Relaxed structures: InB6N7

In InB6N7, every N atom was replaced by P, As or Sb. Each began in the structure of InB6N7, and the atoms and the lattice relaxed within its symmetry.

InB6N7 (Fmm2), unstable to distortion according to a learned potential, relaxed in PBE+D3(BJ) (VASP):
{"group": "Fmm2", "cell": {"a": 6.493, "b": 18.808, "c": 4.534}, "sites": [["B", "8c", 0, 0.0799, 0.2072], ["B", "8c", 0, 0.1546, 0.7205], ["B", "8c", 0, 0.2139, 0.2217], ["In", "4a", 0, 0, 0.7176], ["N", "4a", 0, 0, 0.2819], ["N", "8c", 0, 0.0936, 0.901], ["N", "8c", 0, 0.1464, 0.3924], ["N", "8c", 0, 0.2202, 0.8909]]}

InB6N7 (Fmm2), unstable to distortion according to a learned potential, relaxed in PBE+D3 (CP2K):
{"group": "Fmm2", "cell": {"a": 6.718, "b": 18.853, "c": 4.549}, "sites": [["B", "8c", 0, 0.0798, 0.2072], ["B", "8c", 0, 0.1546, 0.7206], ["B", "8c", 0, 0.2139, 0.2218], ["In", "4a", 0, 0, 0.7169], ["N", "4a", 0, 0, 0.2812], ["N", "8c", 0, 0.0937, 0.9014], ["N", "8c", 0, 0.1464, 0.3925], ["N", "8c", 0, 0.2202, 0.8909]]}

InB6P7 (Fmm2), unstable to distortion according to a learned potential, relaxed in PBE+D3 (CP2K):
{"group": "Fmm2", "cell": {"a": 7.266, "b": 23.615, "c": 5.75}, "sites": [["B", "8c", 0, 0.0778, 0.2119], ["B", "8c", 0, 0.1532, 0.7158], ["B", "8c", 0, 0.2131, 0.2186], ["In", "4a", 0, 0, 0.7153], ["P", "4a", 0, 0, 0.3081], ["P", "8c", 0, 0.0893, 0.8972], ["P", "8c", 0, 0.1454, 0.3895], ["P", "8c", 0, 0.2194, 0.8887]]}

InB6As7 (Fmm2), unstable to distortion according to a learned potential, relaxed in PBE+D3 (CP2K):
{"group": "Fmm2", "cell": {"a": 7.515, "b": 24.868, "c": 6.056}, "sites": [["As", "4a", 0, 0, 0.3121], ["As", "8c", 0, 0.0884, 0.896], ["As", "8c", 0, 0.1451, 0.3894], ["As", "8c", 0, 0.2194, 0.8885], ["B", "8c", 0, 0.0775, 0.2117], ["B", "8c", 0, 0.1529, 0.7158], ["B", "8c", 0, 0.2129, 0.2183], ["In", "4a", 0, 0, 0.7154]]}

InB6Sb7 (Fmm2), unstable to distortion according to a learned potential, relaxed in PBE+D3 (CP2K):
{"group": "Fmm2", "cell": {"a": 7.38, "b": 27.452, "c": 6.637}, "sites": [["B", "8c", 0, 0.0769, 0.2121], ["B", "8c", 0, 0.1526, 0.7144], ["B", "8c", 0, 0.2126, 0.2167], ["In", "4a", 0, 0, 0.717], ["Sb", "4a", 0, 0, 0.3172], ["Sb", "8c", 0, 0.0874, 0.8945], ["Sb", "8c", 0, 0.1446, 0.3898], ["Sb", "8c", 0, 0.2195, 0.8888]]}
